Crystal record: CaHfBr6 (Pmma)

This crystal was derived from CaThBr6 (Pmma) by replacing Th by Hf.

Our DFT code relaxed the cell in r2SCAN+D3(BJ), with our DFT code's soft PAW datasets, plane waves to 500 eV, Gaussian smearing of 0.02 eV. That geometry also served for the hybrid HSE06 (VASP). A copy was also relaxed with rVV10 (our DFT code).

Computing times, on virtual CPUs of a shared Intel Xeon (Granite Rapids) server
Method | k-points | One run
r2SCAN+D3(BJ) (our DFT code) | 3×6×2 | 90 s on 1 CPU
rVV10 (our DFT code) | 3×6×2 | 53 s on 1 CPU
r2SCAN+rVV10 (VASP) | 3×6×2 | not given
HSE06 (VASP) | 2×4×1 | not given
One run is the wall time to compute the 16-atom cell from scratch, at fixed geometry with those k-points, plus any analysis of its bands, orbitals and charges, which differs between methods.

The formation energy's elemental references include the Br2 molecule.

{"space_group": "Pmma (No. 51)", "abc_angstrom": [8.954, 3.785, 12.836], "angles": [90, 90, 90], "sites": [["Ca", "2f", 0.25, 0.5, 0.7397], ["Br", "2e", 0.25, 0, 0.5784], ["Br", "4j", 0.0792, 0.5, 0.3449], ["Br", "2f", 0.25, 0.5, 0.0903], ["Br", "4i", 0.5506, 0, 0.1464], ["Hf", "2e", 0.25, 0, 0.2394]]}

Ca has 8 Br at 2.81 to 3.14 Å; Hf has 8 Br at 2.69 to 2.94 Å.

Band gap (eV): r2SCAN+D3(BJ) gives 1.46, HSE06 gives 2.10, rVV10 gives 1.02
Formation energy (eV/atom): r2SCAN+D3(BJ) gives −1.912, rVV10 gives −1.793
Volume per atom (Å³): r2SCAN+D3(BJ) gives 27.19, rVV10 gives 27.63
Bulk modulus (GPa): r2SCAN+D3(BJ) gives 25, rVV10 gives 27
Harmonic-mean electron mass (m_e): r2SCAN+D3(BJ) gives 0.897, rVV10 gives 0.834
Shear modulus (GPa): r2SCAN+D3(BJ) gives 12, rVV10 gives 11

In r2SCAN+D3(BJ) the gap is nearly direct.

At 0 K, rVV10 finds no imaginary vibration at the zone centre.